Relaxed structures: TiAu

In TiAu, every Ti atom was replaced by V, Zr or Ta. Each began in the structure of TiAu, and the atoms and the lattice relaxed within its symmetry.

VAu (P4/nmm), spin-polarized, relaxed in LDA (GPAW) (doubtful):
{"group": "P4/nmm", "origin": 2, "cell": {"a": 3.142, "c": 6.006}, "sites": [["Au", "2c", 0.25, 0.25, 0.3554], ["V", "2c", 0.25, 0.25, 0.8977]]}

VAu (P4/nmm), spin-polarized, relaxed in N12 (VASP) (doubtful):
{"group": "P4/nmm", "origin": 2, "cell": {"a": 3.135, "c": 6.214}, "sites": [["Au", "2c", 0.25, 0.25, 0.3554], ["V", "2c", 0.25, 0.25, 0.9055]]}

ZrAu (P4/nmm), relaxed in LDA (GPAW):
{"group": "P4/nmm", "origin": 2, "cell": {"a": 3.483, "c": 6.239}, "sites": [["Au", "2c", 0.25, 0.25, 0.3719], ["Zr", "2c", 0.25, 0.25, 0.8498]]}

ZrAu (P4/nmm), relaxed in N12 (VASP):
{"group": "P4/nmm", "origin": 2, "cell": {"a": 3.52, "c": 6.31}, "sites": [["Au", "2c", 0.25, 0.25, 0.3731], ["Zr", "2c", 0.25, 0.25, 0.8489]]}

TaAu (P4/nmm), relaxed in r2SCAN (VASP):
{"group": "P4/nmm", "origin": 2, "cell": {"a": 3.418, "c": 6.012}, "sites": [["Au", "2c", 0.25, 0.25, 0.3745], ["Ta", "2c", 0.25, 0.25, 0.8699]]}

TaAu (P4/nmm), relaxed in PBEsol (VASP):
{"group": "P4/nmm", "origin": 2, "cell": {"a": 3.397, "c": 5.954}, "sites": [["Au", "2c", 0.25, 0.25, 0.3753], ["Ta", "2c", 0.25, 0.25, 0.8688]]}

TaAu (P4/nmm), relaxed in LDA (GPAW):
{"group": "P4/nmm", "origin": 2, "cell": {"a": 3.384, "c": 5.919}, "sites": [["Au", "2c", 0.25, 0.25, 0.374], ["Ta", "2c", 0.25, 0.25, 0.8702]]}

TaAu (P4/nmm), relaxed in N12 (VASP):
{"group": "P4/nmm", "origin": 2, "cell": {"a": 3.403, "c": 6.001}, "sites": [["Au", "2c", 0.25, 0.25, 0.3763], ["Ta", "2c", 0.25, 0.25, 0.8766]]}

VAu (P4/nmm), held on the lattice of TiAu, spin-polarized, relaxed in r2SCAN (VASP):
{"group": "P4/nmm", "origin": 2, "cell": {"a": 3.328, "c": 6.092}, "sites": [["Au", "2c", 0.25, 0.25, 0.3569], ["V", "2c", 0.25, 0.25, 0.8859]]}

VAu (P4/nmm), held on the lattice of TiAu, spin-polarized, relaxed in LDA (GPAW) (doubtful):
{"group": "P4/nmm", "origin": 2, "cell": {"a": 3.284, "c": 5.968}, "sites": [["Au", "2c", 0.25, 0.25, 0.357], ["V", "2c", 0.25, 0.25, 0.8946]]}

VAu (P4/nmm), held on the lattice of TiAu, spin-polarized, relaxed in N12 (VASP):
{"group": "P4/nmm", "origin": 2, "cell": {"a": 3.303, "c": 6.074}, "sites": [["Au", "2c", 0.25, 0.25, 0.3578], ["V", "2c", 0.25, 0.25, 0.8949]]}
